Relaxed structures: KScSe2

The outermost plane of K on both faces of a (11-20) film of KScSe2 was replaced by Rb, Ag or Cs. The film has 28 atoms in its cell. They relaxed, at the in-plane lattice that an earlier step gave it.

A (11-20) film of KScSe2, about 14 Å thick (on the ordered crystal's own axes), relaxed in PBEsol:
28
Lattice="7.6698 0 0 0 6.796 0 0 0 24.7711" pbc="T T F"
K 0 3.398 6.11
Se 5.194 1.341 6.389
Se 2.475 5.456 6.389
Sc 3.835 3.398 7.003
K 0 0 8.132
Sc 3.835 0 8.317
Se 2.245 2.194 8.569
Se 5.425 4.602 8.569
Se 5.311 1.126 10.391
K 0 3.398 10.419
Se 2.359 5.67 10.391
Sc 3.835 3.398 10.52
K 0 0 12.386
Sc 3.835 0 12.386
Se 2.322 2.261 12.386
Se 5.348 4.535 12.386
Sc 3.835 3.398 14.251
Se 5.311 1.126 14.38
K 0 3.398 14.352
Se 2.359 5.67 14.38
Se 2.245 2.194 16.202
Se 5.425 4.602 16.202
Sc 3.835 0 16.454
K 0 0 16.639
Sc 3.835 3.398 17.768
Se 5.194 1.341 18.382
Se 2.475 5.456 18.382
K 0 3.398 18.661

A (11-20) film of KScSe2, about 14 Å thick (on the ordered crystal's own axes), with Rb for the outermost K, relaxed in PBEsol:
28
Lattice="7.6698 0 0 0 6.796 0 0 0 25.551" pbc="T T F"
Rb 0 3.398 6.209
Se 5.159 1.328 6.76
Se 2.511 5.468 6.76
Sc 3.835 3.398 7.41
K 0 0 8.507
Sc 3.835 0 8.719
Se 2.244 2.194 8.966
Se 5.426 4.602 8.966
Se 5.314 1.126 10.782
K 0 3.398 10.799
Se 2.356 5.67 10.782
Sc 3.835 3.398 10.913
K 0 0 12.776
Sc 3.835 0 12.776
Se 2.321 2.26 12.776
Se 5.348 4.536 12.776
Sc 3.835 3.398 14.638
Se 5.314 1.126 14.769
K 0 3.398 14.753
Se 2.356 5.67 14.769
Se 2.244 2.194 16.585
Se 5.426 4.602 16.585
Sc 3.835 0 16.832
K 0 0 17.044
Sc 3.835 3.398 18.141
Se 5.159 1.328 18.791
Se 2.511 5.468 18.791
Rb 0 3.398 19.342

A (11-20) film of KScSe2, about 14 Å thick (on the ordered crystal's own axes), with Ag for the outermost K, relaxed in PBEsol:
28
Lattice="7.6698 0 0 0 6.796 0 0 0 25.551" pbc="T T F"
Se 5.351 1.406 6.895
Se 2.319 5.39 6.895
Sc 3.835 3.398 7.31
Ag 0 3.398 7.641
K 0 0 8.463
Sc 3.835 0 8.682
Se 2.208 2.215 8.916
Se 5.462 4.581 8.916
Se 5.285 1.132 10.773
Se 2.385 5.664 10.773
K 0 3.398 10.885
Sc 3.835 3.398 10.897
K 0 0 12.776
Sc 3.835 0 12.776
Se 2.33 2.261 12.776
Se 5.339 4.535 12.776
K 0 3.398 14.666
Sc 3.835 3.398 14.654
Se 5.285 1.132 14.778
Se 2.385 5.664 14.778
Se 2.208 2.215 16.635
Se 5.462 4.581 16.635
Sc 3.835 0 16.869
K 0 0 17.088
Ag 0 3.398 17.91
Sc 3.835 3.398 18.241
Se 5.351 1.406 18.656
Se 2.319 5.39 18.656

A (11-20) film of KScSe2, about 14 Å thick (on the ordered crystal's own axes), with Cs for the outermost K, relaxed in PBEsol:
28
Lattice="7.6698 0 0 0 6.796 0 0 0 25.551" pbc="T T F"
Cs 0 3.398 5.843
Se 5.136 1.322 6.749
Se 2.534 5.474 6.749
Sc 3.835 3.398 7.426
K 0 0 8.486
Sc 3.835 0 8.733
Se 2.244 2.191 8.973
Se 5.426 4.605 8.973
Se 5.317 1.125 10.783
K 0 3.398 10.787
Se 2.353 5.671 10.783
Sc 3.835 3.398 10.916
K 0 0 12.776
Sc 3.835 0 12.776
Se 2.32 2.26 12.776
Se 5.349 4.536 12.776
Sc 3.835 3.398 14.635
Se 5.317 1.125 14.768
K 0 3.398 14.764
Se 2.353 5.671 14.768
Se 2.244 2.191 16.578
Se 5.426 4.605 16.578
Sc 3.835 0 16.818
K 0 0 17.065
Sc 3.835 3.398 18.125
Se 5.136 1.322 18.802
Se 2.534 5.474 18.802
Cs 0 3.398 19.708
